Relaxed structures: La6Co2Pd

The Co and Pd atoms of La6Co2Pd were arranged in different patterns on the sites that they share. All patterns used one cell of 18 atoms with 6 of these sites, and the atoms and the lattice relaxed.

La6Co2Pd (P-31m), P-31m order with 67% unlike pairs, relaxed in r2SCAN (our DFT code):
{"group": "P-31m", "cell": {"a": 7.13, "c": 6.771}, "sites": [["Co", "2c", "1/3", "2/3", 0], ["La", "6k", 0, 0.3536, 0.7774], ["Pd", "1a", 0, 0, 0]]}

La6Co2Pd (P-31m), P-31m order with 67% unlike pairs, relaxed in PBEsol (our DFT code):
{"group": "P-31m", "cell": {"a": 6.966, "c": 6.471}, "sites": [["Co", "2c", "1/3", "2/3", 0], ["La", "6k", 0, 0.3522, 0.2355], ["Pd", "1a", 0, 0, 0]]}

La6Co2Pd (P-31m), P-31m order with 67% unlike pairs, relaxed in BEEF-vdW (VASP):
{"group": "P-31m", "cell": {"a": 7.141, "c": 6.61}, "sites": [["Co", "2c", "1/3", "2/3", 0], ["La", "6k", 0, 0.3525, 0.7628], ["Pd", "1a", 0, 0, 0]]}

La6Co2Pd (P-31c), relaxed in PBEsol (our DFT code):
{"group": "P-31c", "cell": {"a": 6.957, "c": 12.868}, "sites": [["Co", "2a", 0, 0, 0.25], ["Co", "2d", "1/3", "2/3", 0.75], ["La", "12i", 0.0206, 0.3337, 0.8688], ["Pd", "2c", "1/3", "2/3", 0.25]]}

La6Co2Pd (P-31c), relaxed in BEEF-vdW (VASP):
{"group": "P-31c", "cell": {"a": 7.136, "c": 13.177}, "sites": [["Co", "2a", 0, 0, 0.25], ["Co", "2d", "1/3", "2/3", 0.75], ["La", "12i", 0.0206, 0.3339, 0.8692], ["Pd", "2c", "1/3", "2/3", 0.25]]}

La6Co2Pd (P-31m), P-31m order with 33% unlike pairs, relaxed in r2SCAN (our DFT code):
{"group": "P-31m", "cell": {"a": 7.104, "c": 13.44}, "sites": [["Co", "1a", 0, 0, 0], ["Co", "1b", 0, 0, 0.5], ["Co", "2c", "1/3", "2/3", 0], ["La", "6k", 0, 0.3134, 0.6198], ["La", "6k", 0, 0.3332, 0.1072], ["Pd", "2d", "1/3", "2/3", 0.5]]}

La6Co2Pd (P-31m), P-31m order with 33% unlike pairs, relaxed in PBEsol (our DFT code):
{"group": "P-31m", "cell": {"a": 6.942, "c": 12.878}, "sites": [["Co", "1a", 0, 0, 0], ["Co", "1b", 0, 0, 0.5], ["Co", "2c", "1/3", "2/3", 0], ["La", "6k", 0, 0.3143, 0.6261], ["La", "6k", 0, 0.3339, 0.113], ["Pd", "2d", "1/3", "2/3", 0.5]]}

La6Co2Pd (P-31m), P-31m order with 33% unlike pairs, relaxed in BEEF-vdW (VASP):
{"group": "P-31m", "cell": {"a": 7.111, "c": 13.202}, "sites": [["Co", "1a", 0, 0, 0], ["Co", "1b", 0, 0, 0.5], ["Co", "2c", "1/3", "2/3", 0], ["La", "6k", 0, 0.314, 0.6269], ["La", "6k", 0, 0.3339, 0.1135], ["Pd", "2d", "1/3", "2/3", 0.5]]}
